Computed properties of RbCsKCu3P2 (R-3m)

This crystal was derived from RbK2Cu3As2 (R-3m) by replacing As by P, then making a 2 + 2 superlattice of K and Cs (0001) planes (on the ordered crystal's own axes).

HSE06: hybrid DFT, gave the structure
r2SCAN: meta-GGA DFT, relaxed for itself
PET-OMat-S+D3(BJ): machine-learned potential, relaxed for itself

Computing times, on virtual CPUs of a shared AMD EPYC server
Method | k-points | One run
HSE06 | 6×6×6 | 99 s on 16 CPUs
r2SCAN | 6×6×6 | 87 s on 2 CPUs
PET-OMat-S+D3(BJ) | n/a | under 1 s on 1 CPU
One run is the wall time to compute the 16-atom cell from scratch, at fixed geometry with those k-points, plus any analysis of its bands, orbitals and charges, which differs between methods.

The formation energy's elemental references include orthorhombic P.

Property | Method and value
Band gap (eV) | HSE06 gives 2.09, r2SCAN gives 1.57
Formation energy (eV/atom) | HSE06 gives −0.368, r2SCAN gives −0.377, PET-OMat-S+D3(BJ) gives −0.247
Volume per atom (Å³) | HSE06 gives 26.83, r2SCAN gives 26.13, PET-OMat-S+D3(BJ) gives 24.95
Bulk modulus (GPa) | PET-OMat-S+D3(BJ) gives 27
Harmonic-mean electron mass (m_e) | HSE06 gives 0.476, r2SCAN gives 0.479
Harmonic-mean hole mass (m_e) | HSE06 gives 1.02, r2SCAN gives 1.16

In HSE06 the gap is direct in this ordered cell.

At 0 K, PBEsol in a DFT program finds no imaginary vibration at the zone centre.

Trigonal, R-3m (No. 166, hexagonal axes), with a = 6.056 Å, c = 40.543 Å
Cs 6c (0, 0, 0.4532)
K 6c (0, 0, 0.0452)
Cu 9d (0, 1/2, 1/2), 9e (0, 1/2, 0)
P 6c (0, 0, 0.1315), 6c (0, 0, 0.3680)
Rb 6c (0, 0, 0.2506)